Relaxed structures: BaMgAl3

In BaMgAl3, one Mg atom in 9 was replaced by Li or In. All runs used one cell of 45 atoms, in which the atoms and the lattice relaxed.

Li substituting for Mg in BaMgAl3 (I-4m2), 1 in 9, relaxed in r2SCAN:
{"group": "I-4m2", "cell": {"a": 13.856, "c": 11.796}, "sites": [["Al", "2a", 0, 0, 0], ["Al", "4f", 0, 0.5, 0.1358], ["Al", "8g", 0.1664, 0.1664, 0.5], ["Al", "8i", 0, 0.1646, 0.3672], ["Al", "8i", 0, 0.1663, 0.1377], ["Al", "8i", 0, 0.3332, 0.9999], ["Al", "16j", 0.1665, 0.3332, 0.8644], ["Ba", "2d", 0, 0.5, 0.75], ["Ba", "8h", 0.1668, 0.3332, 0.25], ["Ba", "8i", 0, 0.1668, 0.7484], ["Li", "2b", 0, 0, 0.5], ["Mg", "8g", 0.1661, 0.1661, 0], ["Mg", "8i", 0, 0.3336, 0.4996]]}

Li substituting for Mg in BaMgAl3 (I-4m2), 1 in 9, relaxed in PBEsol:
{"group": "I-4m2", "cell": {"a": 13.694, "c": 11.691}, "sites": [["Al", "2a", 0, 0, 0], ["Al", "4f", 0, 0.5, 0.1365], ["Al", "8g", 0.1664, 0.1664, 0.5], ["Al", "8i", 0, 0.1625, 0.3669], ["Al", "8i", 0, 0.1662, 0.1389], ["Al", "8i", 0, 0.3331, 0.0003], ["Al", "16j", 0.1665, 0.3332, 0.8637], ["Ba", "2d", 0, 0.5, 0.75], ["Ba", "8h", 0.1668, 0.3332, 0.25], ["Ba", "8i", 0, 0.1672, 0.7487], ["Li", "2b", 0, 0, 0.5], ["Mg", "8g", 0.166, 0.166, 0], ["Mg", "8i", 0, 0.3331, 0.4992]]}

In substituting for Mg in BaMgAl3 (I-4m2), 1 in 9, relaxed in r2SCAN:
{"group": "I-4m2", "cell": {"a": 13.885, "c": 11.752}, "sites": [["Al", "2a", 0, 0, 0], ["Al", "4f", 0, 0.5, 0.1363], ["Al", "8g", 0.1703, 0.1703, 0.5], ["Al", "8i", 0, 0.1657, 0.1372], ["Al", "8i", 0, 0.1675, 0.3672], ["Al", "8i", 0, 0.3325, 0.001], ["Al", "16j", 0.1657, 0.3326, 0.8641], ["Ba", "2d", 0, 0.5, 0.75], ["Ba", "8h", 0.1671, 0.3329, 0.25], ["Ba", "8i", 0, 0.166, 0.7466], ["In", "2b", 0, 0, 0.5], ["Mg", "8g", 0.1655, 0.1655, 0], ["Mg", "8i", 0, 0.335, 0.501]]}

In substituting for Mg in BaMgAl3 (I-4m2), 1 in 9, relaxed in PBEsol:
{"group": "I-4m2", "cell": {"a": 13.719, "c": 11.663}, "sites": [["Al", "2a", 0, 0, 0], ["Al", "4f", 0, 0.5, 0.1371], ["Al", "8g", 0.1701, 0.1701, 0.5], ["Al", "8i", 0, 0.1657, 0.1382], ["Al", "8i", 0, 0.1677, 0.3664], ["Al", "8i", 0, 0.3325, 0.0012], ["Al", "16j", 0.1655, 0.3326, 0.8633], ["Ba", "2d", 0, 0.5, 0.75], ["Ba", "8h", 0.1671, 0.3329, 0.25], ["Ba", "8i", 0, 0.1659, 0.7465], ["In", "2b", 0, 0, 0.5], ["Mg", "8g", 0.1655, 0.1655, 0], ["Mg", "8i", 0, 0.3349, 0.5011]]}
